Relaxed structures: CaZn

Films of CaZn with (11-20) faces were cut to different thicknesses. Each has the bulk's composition, and bare surfaces. The in-plane lattice was held at the bulk's, and all atoms relaxed.

CaZn (R-3m), relaxed in r2SCAN:
{"group": "R-3m", "cell": {"a": 4.364, "c": 21.058}, "sites": [["Ca", "6c", 0, 0, 0.0884], ["Zn", "6c", 0, 0, 0.3328]]}

CaZn (R-3m), relaxed in PBEsol:
{"group": "R-3m", "cell": {"a": 4.338, "c": 20.488}, "sites": [["Ca", "6c", 0, 0, 0.0894], ["Zn", "6c", 0, 0, 0.3328]]}

The (11-20) surface of CaZn (R-3m), 4.3 Å film, relaxed in r2SCAN:
8
Lattice="7.4577 0.0668 0 -2.6176 7.0916 0 0 0 15.1731" pbc="T T F"
Zn -0.383 1.199 6.517
Zn 5.223 5.96 6.517
Ca 4.335 2.907 6.608
Ca 0.505 4.252 6.608
Ca 1.814 0.706 8.565
Ca 3.026 6.452 8.565
Zn 6.532 2.414 8.656
Zn -1.692 4.744 8.656

The (11-20) surface of CaZn (R-3m), 4.3 Å film, relaxed in PBEsol:
8
Lattice="7.2763 0.0163 0 -2.6015 7.0481 0 0 0 15.1731" pbc="T T F"
Zn -0.374 1.193 6.509
Zn 5.049 5.871 6.509
Ca 4.212 2.841 6.599
Ca 0.462 4.223 6.599
Ca 1.763 0.699 8.574
Ca 2.912 6.365 8.574
Zn 6.35 2.347 8.664
Zn -1.675 4.717 8.664

The (11-20) surface of CaZn (R-3m), 6.5 Å film, relaxed in r2SCAN:
12
Lattice="7.4577 0.0668 0 -2.6176 7.0916 0 0 0 17.3461" pbc="T T F"
Zn -0.371 1.199 6.478
Zn 5.211 5.959 6.478
Ca 4.391 2.929 6.624
Ca 0.449 4.23 6.624
Ca 1.81 0.683 8.673
Zn 6.575 2.404 8.673
Zn -1.734 4.754 8.673
Ca 3.031 6.476 8.673
Ca 4.391 2.929 10.722
Ca 0.449 4.23 10.722
Zn -0.371 1.199 10.868
Zn 5.211 5.959 10.868

The (11-20) surface of CaZn (R-3m), 6.5 Å film, relaxed in PBEsol:
12
Lattice="7.2763 0.0163 0 -2.6015 7.0481 0 0 0 17.3461" pbc="T T F"
Zn -0.341 1.208 6.473
Zn 5.016 5.856 6.473
Ca 4.249 2.829 6.639
Ca 0.426 4.235 6.639
Ca 1.765 0.628 8.673
Zn -0.836 2.343 8.673
Zn 5.511 4.722 8.673
Ca 2.91 6.436 8.673
Ca 4.249 2.829 10.708
Ca 0.426 4.235 10.708
Zn -0.341 1.208 10.874
Zn 5.016 5.856 10.874

The (11-20) surface of CaZn (R-3m), 8.7 Å film, relaxed in r2SCAN:
16
Lattice="7.4577 0.0668 0 -2.6176 7.0916 0 0 0 19.5192" pbc="T T F"
Zn -0.36 1.173 6.529
Zn 5.2 5.985 6.529
Ca 4.376 2.921 6.651
Ca 0.464 4.237 6.651
Ca 1.804 0.662 8.719
Zn 6.552 2.421 8.683
Zn -1.712 4.737 8.683
Ca 3.036 6.496 8.719
Zn -0.403 1.191 10.836
Ca 4.345 2.951 10.8
Ca 0.496 4.208 10.8
Zn 5.243 5.967 10.836
Ca 1.773 0.692 12.868
Ca 3.067 6.467 12.868
Zn 6.509 2.439 12.99
Zn -1.669 4.719 12.99

The (11-20) surface of CaZn (R-3m), 8.7 Å film, relaxed in PBEsol:
16
Lattice="7.2763 0.0163 0 -2.6015 7.0481 0 0 0 19.5192" pbc="T T F"
Zn -0.335 1.181 6.52
Zn 5.01 5.884 6.52
Ca 4.248 2.836 6.645
Ca 0.427 4.228 6.645
Ca 1.756 0.641 8.722
Zn 6.396 2.361 8.68
Zn -1.721 4.704 8.68
Ca 2.918 6.424 8.722
Zn -0.42 1.18 10.839
Ca 4.219 2.9 10.798
Ca 0.456 4.165 10.798
Zn 5.095 5.885 10.839
Ca 1.728 0.704 12.875
Ca 2.947 6.36 12.875
Zn 6.311 2.36 12.999
Zn -1.636 4.705 12.999

The (11-20) surface of CaZn (R-3m), 10.9 Å film, relaxed in r2SCAN:
20
Lattice="7.4577 0.0668 0 -2.6176 7.0916 0 0 0 21.6923" pbc="T T F"
Zn -0.353 1.181 6.548
Zn 5.193 5.978 6.548
Ca 4.39 2.904 6.661
Ca 0.45 4.255 6.661
Ca 1.802 0.658 8.744
Zn 6.577 2.434 8.689
Zn -1.736 4.725 8.689
Ca 3.038 6.5 8.744
Zn -0.399 1.192 10.846
Ca 4.378 2.958 10.846
Ca 0.462 4.201 10.846
Zn 5.239 5.966 10.846
Ca 1.802 0.658 12.949
Ca 3.038 6.5 12.949
Zn 6.577 2.434 13.003
Zn -1.736 4.725 13.003
Ca 4.39 2.904 15.031
Ca 0.45 4.255 15.031
Zn -0.353 1.181 15.144
Zn 5.193 5.978 15.144

The (11-20) surface of CaZn (R-3m), 10.9 Å film, relaxed in PBEsol:
20
Lattice="7.2763 0.0163 0 -2.6015 7.0481 0 0 0 21.6923" pbc="T T F"
Zn -0.331 1.187 6.537
Zn 5.005 5.877 6.537
Ca 4.254 2.821 6.665
Ca 0.42 4.243 6.665
Ca 1.757 0.624 8.745
Zn -0.855 2.361 8.689
Zn 5.53 4.704 8.689
Ca 2.918 6.44 8.745
Zn -0.394 1.192 10.846
Ca 4.247 2.887 10.846
Ca 0.428 4.177 10.846
Zn 5.069 5.873 10.846
Ca 1.757 0.624 12.948
Ca 2.918 6.44 12.948
Zn -0.855 2.361 13.004
Zn 5.53 4.704 13.004
Ca 4.254 2.821 15.028
Ca 0.42 4.243 15.028
Zn -0.331 1.187 15.156
Zn 5.005 5.877 15.156
